Hexagonal CdMoN2 from first principles

This crystal was built from ZnMoN2 (P63/mmc) by replacing Zn by Cd.

r2SCAN: meta-GGA DFT (our DFT code), gave the structure
HSE06: hybrid DFT (our DFT code), relaxed for itself
PBEsol: plane-wave DFT (our DFT code), relaxed for itself
RPA@r2SCAN: random-phase approximation (VASP), at the r2SCAN geometry

Computing times, on virtual CPUs of a shared AMD EPYC server
Method | k-points | One run
r2SCAN (our DFT code) | 14×14×3 | 23 s on 1 CPU
r2SCAN (VASP) | 14×14×3 | not given
PBEsol (our DFT code) | 14×14×3 | 20 s on 1 CPU
r2SCAN (our DFT code, second run) | 14×14×3 | 19 s on 1 CPU
r2SCAN-L (VASP) | 14×14×3 | not given
HISS (our DFT code) | 13×13×3 | 42 s on 6 CPUs
HSE06 (our DFT code) | 13×13×3 | 31 s on 6 CPUs
RPA@r2SCAN (VASP) | n/a | not given
PBEsol+DMFT (w2dynamics) | 20×20×4 | not given
One run is the wall time to compute the 8-atom cell from scratch, at fixed geometry with those k-points, plus any analysis of its bands, orbitals and charges, which differs between methods. The RPA's time for a cell covers about twenty starts of its program, on the primitive cell and several k-meshes, which count as one run. DMFT's k-points and times are for primitive cells, which can have fewer atoms, and one run covers its bands and all the iterations of its loop.

The RPA's numerical error is about 5 meV per atom in a crystal with a clear gap and 15 in one without, or at times three times that, so it doesn't resolve smaller differences. HSE06 tends to make a metal's bands too wide and its moments too large, so a GGA is often nearer to measurement. The density of states is a broadened average over interpolated bands, and can be 20% or more from the value at the Fermi level itself.

Property | Method and value
Formation energy (eV/atom) | r2SCAN gives −0.175, HSE06 gives −0.013, PBEsol gives −0.172, RPA@r2SCAN gives −0.066
Volume per atom (Å³) | r2SCAN gives 11.25, HSE06 gives 11.04, PBEsol gives 11.14
Bulk modulus (GPa) | PBEsol gives 210
Density of states at E_F (states/eV per atom) | r2SCAN gives 0.09, HSE06 gives 0.03, PBEsol gives 0.13
Shear modulus (GPa) | PBEsol gives 73
Debye temperature from elasticity (K) | PBEsol gives 430
Highest phonon at Γ (cm⁻¹) | r2SCAN gives 674, HSE06 gives 719, PBEsol gives 651

It has no band gap in r2SCAN. It has none in HSE06 either. The machine-learned potential MACE-MPA-0 disagrees on the shear modulus, giving 33 GPa. Dynamical mean-field theory (PBEsol+DMFT in w2dynamics; U = 3.7 eV and J = 0.53 eV on Mo d; a static U of 6 eV on N p) describes the paramagnet at 600 K. Such results depend on U and J, and some true Mott insulators stay metals. The paramagnet is a Fermi liquid. It has a mass enhancement of 1.1 and no large unscreened d moment.

At 0 K, r2SCAN finds no imaginary vibration at the zone centre.

The crystal is hexagonal (P63/mmc). Its primitive cell in POSCAR format:
CdMoN2
1.0
1.4853 0 2.5727
-2.9707 0 0
0 -11.7794 0
N Cd Mo
4 2 2
Direct
0.3333 0.6667 0.6439
0.6667 0.3333 0.3561
0.6667 0.3333 0.1439
0.3333 0.6667 0.8561
0 0 0
0 0 0.5
0.3333 0.6667 0.25
0.6667 0.3333 0.75